Orthorhombic MnNi3Cr8O16 from first principles

The starting structure is that of MnZn3Fe8O16 (P-4m2), with Zn replaced by Ni, and Fe replaced by Cr.

Method
VASP relaxed the atoms and the lattice in PBE+U, with PBE PAW potentials (O, Cr_pv, Mn_pv, Ni_pv), a 520 eV cutoff, Gaussian smearing of 0.05 eV, U = 3.7 eV on Cr d, U = 3.9 eV on Mn d, U = 6.2 eV on Ni d and 4×4×3 k-points along the computed cell's own vectors. r2SCAN was run once at that geometry, with no U, from the same starting spins. Its potential for Cr has the 3p shell in the core. The spins are collinear and spin–orbit coupling is left out, so no moment has an orbital part. An atom's moment is the part within a sphere round it, so the atoms' moments needn't add up to the cell's. In a test, such moments on V to Ni lay typically 0.2 to 0.4 μB from measured ordered moments. In a test, a search of spin orders like the one below ended with antiparallel spins for three in four known antiferromagnets, and with parallel ones for seven in eight ferromagnets.

Computing times, on virtual CPUs of a shared server
Method | k-points | Work | Runs | Total CPU time
PBE+U (VASP) | 4×4×3 | 1 cell of 28 atoms, relaxed | 8 | 8.7 h
r2SCAN (VASP) | 4×4×3 | 1 cell of 28 atoms, fixed geometry | 1 | 3.9 h
A total includes any relaxation, mostly from another method's geometry, and further runs for band edges, spin states, other properties or references, whose cells and meshes can differ.

The relaxed crystal lies within 0.1 Å of the higher symmetry P-4m2. In a test of crystals so near a higher symmetry, about one in twenty had stopped over 1 meV per atom short of its minimum. The PBE+U formation energy is against the pure elements, each relaxed by the same method but with no U on Cr, Mn or Ni. It includes the fitted corrections of Wang et al. (2021) that the Materials Project uses: −0.687 eV for each O, −1.999 eV for each Cr, −1.668 eV for each Mn and −2.541 eV for each Ni. In a test on known compounds, such values lay typically 0.05 eV per atom from measured enthalpies, and over 0.18 in one case of ten. It doesn't show whether the crystal is stable against other compounds.

Results
Net spin moment of the 28-atom cell: PBE+U gives 3.00 μB, r2SCAN gives 3.00 μB
Formation energy: PBE+U gives −2.115 eV/atom
Volume: PBE+U gives 10.93 Å³ per atom

In PBE+U the state given has antiparallel spins that don't cancel, and a gap at the computed k-points. Its spins started with sizes of 4 μB on Cr, 5 μB on Mn and 3 μB on Ni. The crystal was first relaxed from a start with parallel spins, and two other patterns of signs were then tried at that geometry. The lower lay 117 meV per atom of Cr, Mn or Ni below the first state, so it was relaxed in its turn and is the one given. The first had parallel spins, with a net moment of 35.00 μB for this cell. An order that wasn't tried may lie lower. The relaxation kept the symmetry of the atoms and their starting spins. Any distortions of under 0.02 Å were then averaged out. The crystal started in the space group P-4m2 and ended in Pmm2. That change may belong to this one state at 0 K, and need not be seen in a sample.

Structure
The crystal is orthorhombic, Pmm2 (No. 25), with a = 6.040 Å, b = 6.072 Å, c = 8.348 Å. These and the sites are of the conventional cell, and the computed one has 28 atoms.

Element | Site | Position | Spin moment in PBE+U (μB) | Spin moment in r2SCAN (μB)
O | 2h | 1/2, 0.2805, 0.6197 | 0.00 | −0.02
O | 2g | 0, 0.2210, 0.1180 | 0.00 | −0.03
O | 2f | 0.2737, 1/2, 0.3814 | −0.04 | −0.06
O | 2e | 0.2279, 0, 0.8839 | −0.03 | −0.05
O | 2h | 1/2, 0.2201, 0.1376 | 0.02 | 0.02
O | 2g | 0, 0.2724, 0.6313 | 0.03 | 0.05
O | 2e | 0.2797, 0, 0.3712 | 0.00 | 0.03
O | 2f | 0.2181, 1/2, 0.8636 | 0.00 | 0.02
Cr | 2h | 1/2, 0.2502, 0.3773 | 2.93 | 2.85
Cr | 2g | 0, 0.2480, 0.8731 | 2.94 | 2.87
Cr | 2e | 0.2506, 0, 0.1271 | −2.91 | −2.83
Cr | 2f | 0.2479, 1/2, 0.6233 | −2.92 | −2.83
Mn | 1d | 1/2, 1/2, 0.9992 | 4.56 | 4.43
Ni | 1a | 0, 0, 0.4957 | 1.81 | 1.67
Ni | 1c | 1/2, 0, 0.7450 | −1.82 | −1.68
Ni | 1b | 0, 1/2, 0.2450 | −1.81 | −1.67